Relaxed structures: PtSSe

Sheets with different numbers of (0001) layers were taken from layered PtSSe, stacked as in the bulk. Each sheet stands free in vacuum, and its atoms and in-plane lattice relaxed.

A sheet of PtSSe (P3m1), 4 layers, relaxed in PBE+D3(BJ) (VASP):
12
Lattice="3.6602 0 0 -1.8301 3.1699 0 0 0 29.6162" pbc="T T F"
Se 0 0 6.37
Pt 1.83 1.057 7.718
S 0 2.113 8.896
Se 0 0 11.179
Pt 1.83 1.057 12.501
S 0 2.113 13.688
Se 0 0 15.944
Pt 1.83 1.057 17.263
S 0 2.113 18.449
Se 0 0 20.714
Pt 1.83 1.057 22.018
S 0 2.113 23.225
